FeIr2In3 (P4/mmm)

This crystal was modelled from FeRh2Al3 (P4/mmm) by replacing Al by In, then replacing Rh by Ir.

How was it computed?
The geometry is from PBEsol (VASP, 450 eV cutoff) under symmetry constraints. Values from the hybrid HSE06 (our DFT code) and the machine-learned potential PET-OMat-S follow a separate relaxation.

Computing times, on virtual CPUs of a shared AMD EPYC server
Method | k-points | One run
PBEsol (VASP) | 7×7×3 | not given
MS-B86bl (VASP) | 7×7×3 | not given
r2SCAN (GPAW) | 7×7×3 | 4.8 min on 8 CPUs
HSE06 (our DFT code) | 7×7×3 | not given
PET-OMat-S | n/a | under 1 s on 1 CPU
PBEsol+DMFT (w2dynamics) | 14×14×4 | not given
One run is the wall time to compute the 12-atom cell from scratch, at fixed geometry with those k-points, plus any analysis of its bands, orbitals and charges, which differs between methods. DMFT's k-points and times are for primitive cells, which can have fewer atoms, and one run covers its bands and all the iterations of its loop.

HSE06 tends to make a metal's bands too wide and its moments too large, so a GGA is often nearer to measurement. The density of states is a broadened average over interpolated bands, and can be 20% or more from the value at the Fermi level itself. Bulk FeIr2In3 was computed with one antiparallel order, which can lower its symmetry. At its relaxed geometry under PBEsol, the parallel order ends about 30 meV per magnetic atom higher, and no other order was tried.

Where are the atoms?
data_FeIr2In3
_symmetry_space_group_name_H-M 'P4/mmm'
_symmetry_Int_Tables_number 123
_cell_length_a 3.091
_cell_length_b 3.091
_cell_length_c 10.181
_cell_angle_alpha 90
_cell_angle_beta 90
_cell_angle_gamma 90
loop_
_atom_site_label
_atom_site_fract_x
_atom_site_fract_y
_atom_site_fract_z
In1 0.5 0.5 0.5
In2 0.5 0.5 0.1606
Fe1 0 0 0
Ir1 0 0 0.3298

What does the calculation predict?
Property | Method and value
Formation energy (eV/atom) | PBEsol gives 0.056, HSE06 gives −0.079, PET-OMat-S gives 0.082
Volume per atom (Å³) | PBEsol gives 16.21, HSE06 gives 16.84, PET-OMat-S gives 16.91
Bulk modulus (GPa) | PET-OMat-S gives 131
Density of states within 0.4 eV of E_F (states/eV per atom) | PBEsol gives 0.51, HSE06 gives 0.23

It has no band gap in PBEsol, and the states at the Fermi level are mainly Fe d and Ir d. It has none in HSE06 either. LDA in our DFT code disagrees on the density of states within 0.4 eV of E_F, giving 0.64 states/eV per atom. Dynamical mean-field theory (PBEsol+DMFT in w2dynamics; U = 6.6 eV and J = 0.82 eV on Fe d) describes the paramagnet at 600 K. Such results depend on U and J. The paramagnet is a bad metal, in which d electrons of Fe scatter too strongly to form quasiparticles, so it has no mass enhancement. It has unscreened d moments of up to 1.8 μB.

What is known of its stability?
At 0 K, PET-OMat-S finds no imaginary vibration in a supercell of 48 atoms. In PBEsol it is unstable against its elements.